Relaxed structures: SrNi2Al9

One point defect at a time was put into SrNi2Al9: Al vacancy (2-fold site); Al vacancy (10-fold site); Ni vacancy. The perfect cell has 24 atoms. Its lattice was held, and the atoms relaxed.

A neutral Al vacancy (2-fold site) in SrNi2Al9 (P6/mmm), 24-atom cell, relaxed in r2SCAN (our DFT code):
{"group": "Cmmm", "cell": {"a": 7.862, "b": 13.617, "c": 7.842}, "sites": [["Al", "2c", 0, 0.5, 0.5], ["Al", "4e", 0.25, 0.25, 0], ["Al", "4f", 0.25, 0.25, 0.5], ["Al", "8n", 0, 0.2141, 0.2503], ["Al", "16r", 0.1767, 0.3958, 0.2433], ["Ni", "4i", 0, 0.3331, 0], ["Ni", "4j", 0, 0.3336, 0.5], ["Sr", "2a", 0, 0, 0], ["Sr", "2d", 0, 0, 0.5]]}

A neutral Al vacancy (2-fold site) in SrNi2Al9 (P6/mmm), 24-atom cell, relaxed in PBEsol (VASP):
{"group": "Cmmm", "cell": {"a": 7.865, "b": 13.623, "c": 7.799}, "sites": [["Al", "2c", 0, 0.5, 0.5], ["Al", "4e", 0.25, 0.25, 0], ["Al", "4f", 0.25, 0.25, 0.5], ["Al", "8n", 0, 0.2129, 0.2502], ["Al", "16r", 0.1777, 0.3966, 0.2425], ["Ni", "4i", 0, 0.3338, 0], ["Ni", "4j", 0, 0.3336, 0.5], ["Sr", "2a", 0, 0, 0], ["Sr", "2d", 0, 0, 0.5]]}

A neutral Al vacancy (10-fold site) in SrNi2Al9 (P6/mmm), 24-atom cell, relaxed in r2SCAN (our DFT code):
{"group": "Amm2", "cell": {"a": 7.842, "b": 7.862, "c": 13.617}, "sites": [["Al", "2a", 0, 0, 0.2124], ["Al", "2b", 0.5, 0, 0.2113], ["Al", "2b", 0.5, 0, 0.7846], ["Al", "4c", 0.2554, 0, 0.4968], ["Al", "4d", 0, 0.1724, 0.6117], ["Al", "4d", 0, 0.1746, 0.3975], ["Al", "4e", 0.5, 0.1827, 0.389], ["Al", "4e", 0.5, 0.1838, 0.6042], ["Al", "8f", 0.2353, 0.2363, 0.7563], ["Ni", "4c", 0.2523, 0, 0.3293], ["Ni", "4c", 0.2607, 0, 0.661], ["Sr", "4c", 0.2482, 0, 0.9996]]}

A neutral Al vacancy (10-fold site) in SrNi2Al9 (P6/mmm), 24-atom cell, relaxed in PBEsol (VASP):
{"group": "Amm2", "cell": {"a": 7.799, "b": 7.865, "c": 13.623}, "sites": [["Al", "2a", 0, 0, 0.2108], ["Al", "2b", 0.5, 0, 0.2105], ["Al", "2b", 0.5, 0, 0.7853], ["Al", "4c", 0.2564, 0, 0.4963], ["Al", "4d", 0, 0.1734, 0.6107], ["Al", "4d", 0, 0.1758, 0.3982], ["Al", "4e", 0.5, 0.1843, 0.389], ["Al", "4e", 0.5, 0.1858, 0.6041], ["Al", "8f", 0.2331, 0.2342, 0.7574], ["Ni", "4c", 0.2519, 0, 0.3287], ["Ni", "4c", 0.2613, 0, 0.6605], ["Sr", "4c", 0.2488, 0, 0.0001]]}

A neutral Ni vacancy in SrNi2Al9 (P6/mmm), 24-atom cell, relaxed in r2SCAN (our DFT code):
{"group": "P-6m2", "cell": {"a": 7.862, "c": 7.842}, "sites": [["Al", "3j", 0.5121, 0.0242, 0], ["Al", "3k", 0.0014, 0.5007, 0.5], ["Al", "6n", 0.2131, 0.4262, 0.2458], ["Al", "6n", 0.4249, 0.2124, 0.2531], ["Ni", "1c", "1/3", "2/3", 0], ["Ni", "1d", "1/3", "2/3", 0.5], ["Ni", "1f", "2/3", "1/3", 0.5], ["Sr", "1a", 0, 0, 0], ["Sr", "1b", 0, 0, 0.5]]}

A neutral Ni vacancy in SrNi2Al9 (P6/mmm), 24-atom cell, relaxed in PBEsol (VASP):
{"group": "P-6m2", "cell": {"a": 7.865, "c": 7.799}, "sites": [["Al", "3j", 0.5127, 0.0254, 0], ["Al", "3k", 0.0016, 0.5008, 0.5], ["Al", "6n", 0.2121, 0.4242, 0.2454], ["Al", "6n", 0.4223, 0.2111, 0.2539], ["Ni", "1c", "1/3", "2/3", 0], ["Ni", "1d", "1/3", "2/3", 0.5], ["Ni", "1f", "2/3", "1/3", 0.5], ["Sr", "1a", 0, 0, 0], ["Sr", "1b", 0, 0, 0.5]]}
